Computed properties of Pt2Te3S (P-3m1)

Pt2Te3S was derived from PtS2 (P-3m1) by replacing 75% of the S by Te in an ordered pattern.

The geometry is from r2SCAN+D3(BJ) (500 eV cutoff) under symmetry constraints. Values from the hybrid HSE06+D3(BJ) and rVV10 follow a separate relaxation.

Computing times, on virtual CPUs of a shared Intel Xeon server
Method | k-points | One run
r2SCAN+D3(BJ) | 6×5×5 | 2.2 min on 1 CPU
rVV10 | 6×5×5 | 87 s on 1 CPU
HSE06+D3(BJ) | 6×5×5 | 1.7 min on 8 CPUs
One run is the wall time to compute the 12-atom cell from scratch, at fixed geometry with those k-points, plus any analysis of its bands, orbitals and charges, which differs between methods.

The formation energy's elemental references include the S8 molecule. HSE06+D3(BJ): In tests on layered crystals, this functional made a layer's own lattice about 1% too small, and put the layers about 3% too close.

The crystal is trigonal, P-3m1 (No. 164), with a = 7.795 Å, c = 5.402 Å. Its sites are Te 6i (0.1658, 0.3316, 0.271); S 2d (2/3, 1/3, 0.180); Pt 1a (0, 0, 0), 3e (0, 1/2, 0).

Property | Method and value
Formation energy (eV/atom) | r2SCAN+D3(BJ) gives −0.397, HSE06+D3(BJ) gives −0.446, rVV10 gives −0.329
Volume per atom (Å³) | r2SCAN+D3(BJ) gives 23.69, HSE06+D3(BJ) gives 21.99, rVV10 gives 25.17
Bulk modulus (GPa) | HSE06+D3(BJ) gives 76, rVV10 gives 50
Shear modulus (GPa) | HSE06+D3(BJ) gives 46, rVV10 gives 26

It has no band gap in r2SCAN+D3(BJ). It has none in HSE06+D3(BJ) either.

At 0 K, r2SCAN+D3(BJ) finds no imaginary vibration at the zone centre.